MgCdSn2O4 (Amm2)

The starting structure is that of SnO (P4/nmm), with 1/4 of the Sn replaced by Mg and 1/4 of the Sn replaced by Cd in one ordered arrangement.

How was it computed?
The geometry is from PBE (VASP, 520 eV cutoff) under symmetry constraints. Single-point runs followed with the hybrid HSE06 (VASP) and r2SCAN (VASP). Values from the machine-learned potential MACE-MPA-0 follow a separate relaxation.

Computing times, on virtual CPUs of a shared server
Method | k-points | One run
PBE (VASP) | 8×4×4 | 2.3 min on 1 CPU
r2SCAN (VASP) | 8×4×4 | 5.2 min on 2 CPUs
HSE06 (VASP) | 4×2×2 | 4.7 min on 2 CPUs
MACE-MPA-0 | n/a | under 1 s on 1 CPU
One run is the wall time to compute the 8-atom cell from scratch, at fixed geometry with those k-points, plus any analysis of its bands, orbitals and charges, which differs between methods.

A machine-learned potential finds that this structure, once disturbed, distorts and gains at least 33 meV per atom.

What does the calculation predict?
Property | PBE | HSE06 | MACE-MPA-0 | r2SCAN
Band gap (eV) | 0.08 | 0.66 | n/a | 0.33
Formation energy (eV/atom) | −1.398 | n/a | −1.516 | n/a
Volume per atom (Å³) | 15.72 | n/a | 16.98 | n/a

Local-orbital PBE in the program CP2K has no result, as it failed a test of convergence.

What is known of its stability?
At 0 K, MACE-MPA-0 finds it unstable, with imaginary vibration at the zone centre (down to 40i cm⁻¹).

Where are the atoms?
The crystal is orthorhombic (Amm2). Its primitive cell in fractional coordinates:
a, b, c = 3.257, 6.219, 6.219 Å; α, β, γ = 93.36°, 90°, 90°
O 0.5 0.3977 0.3977
O 0 0.4513 0.961
O 0.5 0.715 0.715
O 0 0.961 0.4513
Mg 0 0.5663 0.5663
Cd 0 0.1944 0.1944
Sn 0.5 0.6624 0.0518
Sn 0.5 0.0518 0.6624

Mg has 6 O at 2.06 to 2.60 Å; Cd has 4 O at 2.22 to 2.38 Å; Sn has 3 O at 2.14 to 2.15 Å.